Relaxed structures: CoHfF6

In CoHfF6, every Co atom was replaced by Cu or Cd. Each began in the structure of CoHfF6, and the atoms and the lattice relaxed within its symmetry.

CdHfF6 (R-3), relaxed in r2SCAN (VASP):
{"group": "R-3", "cell": {"a": 5.946, "c": 14.588}, "sites": [["Cd", "3a", 0, 0, 0], ["F", "18f", 0.0187, 0.4874, 0.2454], ["Hf", "3b", 0, 0, 0.5]]}

CdHfF6 (R-3), relaxed in OFR2 (VASP):
{"group": "R-3", "cell": {"a": 5.903, "c": 14.571}, "sites": [["Cd", "3a", 0, 0, 0], ["F", "18f", 0.0182, 0.4796, 0.2454], ["Hf", "3b", 0, 0, 0.5]]}

CdHfF6 (R-3), held on the lattice of CoHfF6, relaxed in PBEsol (Quantum ESPRESSO):
{"group": "R-3", "cell": {"a": 5.641, "c": 13.85}, "sites": [["Cd", "3a", 0, 0, 0], ["F", "18f", 0.0243, 0.3973, 0.2477], ["Hf", "3b", 0, 0, 0.5]]}

CdHfF6 (R-3), held on the lattice of CoHfF6, relaxed in r2SCAN (VASP):
{"group": "R-3", "cell": {"a": 5.332, "c": 13.863}, "sites": [["Cd", "3a", 0, 0, 0], ["F", "18f", 0.0033, 0.6936, 0.4195], ["Hf", "3b", 0, 0, 0.5]]}
